TiCo4Ag3 (I4/mmm)

This crystal was derived from TiRu4Al3 (I4/mmm) by replacing Ru by Cu, then replacing Cu by Co, then replacing Al by Ag.

Structure relaxed by PBEsol in our DFT code. Also run on that structure: optB88-vdW+SOC (VASP). Relaxed separately: the machine-learned potential PET-OMat-S.

Computing times, on virtual CPUs of a shared AMD EPYC server
Method | k-points | One run
PBEsol (our DFT code) | 10×10×10 | 1.7 min on 1 CPU
optB88-vdW+SOC (VASP) | 10×10×10 | not given
r2SCAN (our DFT code) | 10×10×10 | 60 s on 2 CPUs
PET-OMat-S | n/a | under 1 s on 1 CPU
PBEsol+DMFT (w2dynamics) | 10×10×10 | not given
One run is the wall time to compute the 8-atom cell from scratch, at fixed geometry with those k-points, plus any analysis of its bands, orbitals and charges, which differs between methods. DMFT's k-points and times are for primitive cells, which can have fewer atoms, and one run covers its bands and all the iterations of its loop.

The cell's proportions changed by 41% as it relaxed. A machine-learned potential finds that this structure, once disturbed, distorts and gains at least 23 meV per atom. The density of states is a broadened average over interpolated bands, and can be 20% or more from the value at the Fermi level itself. The spins were started parallel, and another order may lie lower.

Property | Method and value
Formation energy (eV/atom) | PET-OMat-S gives 0.259
Spin moment per atom (μB) | optB88-vdW+SOC gives 0.57
Volume per atom (Å³) | PET-OMat-S gives 14.01
Bulk modulus (GPa) | PET-OMat-S gives 126
Density of states at E_F (states/eV per atom) | optB88-vdW+SOC gives 1.15

Local-orbital LDA in the program CP2K has no result, as it didn't converge within the allowed steps. The hybrid HSE06 in our DFT code has no result, as its electronic state failed the program's own checks. Dynamical mean-field theory (PBEsol+DMFT in w2dynamics; U = 7.3 eV and J = 0.88 eV on Co d; U = 3.7 eV and J = 0.57 eV on Ti d) describes the paramagnet at 600 K. Such results depend on U and J. The paramagnet is a metal whose quasiparticles are damped, so its mass enhancement is rough. It has a mass enhancement of 3.2 and unscreened d moments of up to 1.0 μB.

At 0 K, PBEsol finds no imaginary vibration at the zone centre, though PET-OMat-S finds it unstable, with imaginary vibration in a supercell of 32 atoms (down to 80i cm⁻¹). In PBEsol it is unstable against its elements.

The crystal is tetragonal (I4/mmm). Its primitive cell in extended XYZ format, in Å:
8
Lattice="-3.7613 0 0 0 3.7613 0 1.8806 -1.8806 -7.5194" pbc="T T T"
Ag -1.881 1.881 0
Ag -1.881 1.881 -3.724
Ag 0 0 -3.795
Ti 0 0 0
Co -1.881 0 -5.711
Co 0 1.881 -1.809
Co 0 1.881 -5.711
Co -1.881 0 -1.809